Trigonal In4Al3P5Bi2 from first principles

In4Al3P5Bi2 was modelled from In4Ga3P5Sb2 (R3m; itself made from InP by substitution) by replacing Sb by Bi, then replacing Ga by Al.

How was it computed?
We optimised the atoms and lattice with plane-wave r2SCAN in VASP, keeping the symmetry. For comparison we relaxed it with PBEsol (VASP) and the machine-learned potential PET-MAD-S 1.6.

Computing times, on virtual CPUs of a shared Intel Xeon server
Method | k-points | One run
r2SCAN (VASP) | 9×9×9 | 3.8 min on 16 CPUs
PBEsol (VASP) | 9×9×9 | 5.3 min on 12 CPUs
v2-sregTM (VASP) | 9×9×9 | 8.2 min on 12 CPUs
PET-MAD-S 1.6 | n/a | under 1 s on 1 CPU
One run is the wall time to compute the 14-atom cell from scratch, at fixed geometry with those k-points, plus any analysis of its bands, orbitals and charges, which differs between methods.

A machine-learned potential finds that this structure, once disturbed, distorts and gains at least 13 meV per atom. The formation energy's elemental references include orthorhombic P. The density of states is a broadened average over interpolated bands, and can be 20% or more from the value at the Fermi level itself.

Where are the atoms?
The crystal is trigonal (R3m). Its primitive cell in extended XYZ format, in Å:
14
Lattice="-3.7909 0 0 1.8954 -3.283 0 1.8954 1.0943 24.2001" pbc="T T T"
P 0 -2.189 18.614
P 0 0 15.887
P 1.895 -1.094 12.501
P 0 0 4.567
P -1.895 -1.094 1.684
Al 0 0 0.561
Al 1.895 -1.094 17.169
Al 0 -2.189 3.376
In 0 0 20.139
In 0 -2.189 14.214
In 0 0 11.064
In -1.895 -1.094 6.29
Bi 1.895 -1.094 22.537
Bi 0 -2.189 8.698

What does the calculation predict?
Formation energy (eV/atom): r2SCAN gives −0.138, PBEsol gives −0.123, PET-MAD-S 1.6 gives −0.153
Volume per atom (Å³): r2SCAN gives 21.51, PBEsol gives 21.05, PET-MAD-S 1.6 gives 21.51
Density of states within 0.4 eV of E_F (states/eV per atom): r2SCAN gives 0.29, PBEsol gives 0.33

It has no band gap in r2SCAN.

What is known of its stability?
At 0 K, PET-MAD-S 1.6 finds a vibration that is very soft or unstable.